Relaxed structures: V3Cr2

In V3Cr2, a fraction x of the Cr atoms was replaced by Mo. Every composition used one cell of 10 atoms with 4 of these sites, and the atoms and the lattice relaxed.

V3Cr2 (Fmmm), relaxed in r2SCAN (our DFT code) (doubtful):
{"group": "Fmmm", "cell": {"a": 4.113, "b": 4.124, "c": 14.583}, "sites": [["Cr", "8i", 0, 0, 0.3998], ["V", "4a", 0, 0, 0], ["V", "8i", 0, 0, 0.1955]]}

V3Cr2 (Fmmm), relaxed in PBEsol (our DFT code):
{"group": "Fmmm", "cell": {"a": 4.087, "b": 4.092, "c": 14.488}, "sites": [["Cr", "8i", 0, 0, 0.1001], ["V", "4b", 0, 0, 0.5], ["V", "8i", 0, 0, 0.3038]]}

V6Cr3Mo (Amm2), relaxed in PBEsol (our DFT code):
{"group": "Amm2", "cell": {"a": 4.138, "b": 4.144, "c": 14.636}, "sites": [["Cr", "2a", 0, 0, 0.3983], ["Cr", "2b", 0.5, 0, 0.1001], ["Cr", "2b", 0.5, 0, 0.9], ["Mo", "2a", 0, 0, 0.6], ["V", "2a", 0, 0, 0.1993], ["V", "2a", 0, 0, 0.8051], ["V", "2a", 0, 0, 0.9974], ["V", "2b", 0.5, 0, 0.3034], ["V", "2b", 0.5, 0, 0.4972], ["V", "2b", 0.5, 0, 0.6992]]}

V3CrMo (Cmcm), relaxed in PBEsol (our DFT code):
{"group": "Cmcm", "cell": {"a": 4.188, "b": 14.772, "c": 4.194}, "sites": [["Cr", "4c", 0, 0.1481, 0.25], ["Mo", "4c", 0, 0.35, 0.25], ["V", "4c", 0, 0.0506, 0.75], ["V", "4c", 0, 0.25, 0.75], ["V", "4c", 0, 0.4475, 0.75]]}

V3CrMo (Cmcm), relaxed in r2SCAN-L (VASP):
{"group": "Cmcm", "cell": {"a": 4.218, "b": 14.911, "c": 4.25}, "sites": [["Cr", "4c", 0, 0.1481, 0.25], ["Mo", "4c", 0, 0.3499, 0.25], ["V", "4c", 0, 0.0509, 0.75], ["V", "4c", 0, 0.2501, 0.75], ["V", "4c", 0, 0.4471, 0.75]]}

V3CrMo (Cmcm), relaxed in HSE06 (our DFT code):
{"group": "Cmcm", "cell": {"a": 4.019, "b": 14.811, "c": 4.395}, "sites": [["Cr", "4c", 0, 0.1476, 0.25], ["Mo", "4c", 0, 0.3502, 0.25], ["V", "4c", 0, 0.0514, 0.75], ["V", "4c", 0, 0.2521, 0.75], ["V", "4c", 0, 0.4452, 0.75]]}

V6CrMo3 (Amm2), relaxed in PBEsol (our DFT code):
{"group": "Amm2", "cell": {"a": 4.235, "b": 4.237, "c": 14.914}, "sites": [["Cr", "2a", 0, 0, 0.6015], ["Mo", "2a", 0, 0, 0.4001], ["Mo", "2b", 0.5, 0, 0.1014], ["Mo", "2b", 0.5, 0, 0.8983], ["V", "2a", 0, 0, 0.0024], ["V", "2a", 0, 0, 0.198], ["V", "2a", 0, 0, 0.798], ["V", "2b", 0.5, 0, 0.2999], ["V", "2b", 0.5, 0, 0.5025], ["V", "2b", 0.5, 0, 0.698]]}

V3Mo2 (Fmmm), relaxed in r2SCAN (our DFT code):
{"group": "Fmmm", "cell": {"a": 4.311, "b": 4.314, "c": 15.133}, "sites": [["Mo", "8i", 0, 0, 0.3985], ["V", "4a", 0, 0, 0], ["V", "8i", 0, 0, 0.2]]}

V3Mo2 (Fmmm), relaxed in PBEsol (our DFT code):
{"group": "Fmmm", "cell": {"a": 4.277, "b": 4.283, "c": 15.042}, "sites": [["Mo", "8i", 0, 0, 0.3985], ["V", "4a", 0, 0, 0], ["V", "8i", 0, 0, 0.2002]]}

V3Mo2 (Fmmm), relaxed in r2SCAN-L (VASP):
{"group": "Fmmm", "cell": {"a": 4.328, "b": 4.331, "c": 15.193}, "sites": [["Mo", "8i", 0, 0, 0.3985], ["V", "4a", 0, 0, 0], ["V", "8i", 0, 0, 0.2002]]}
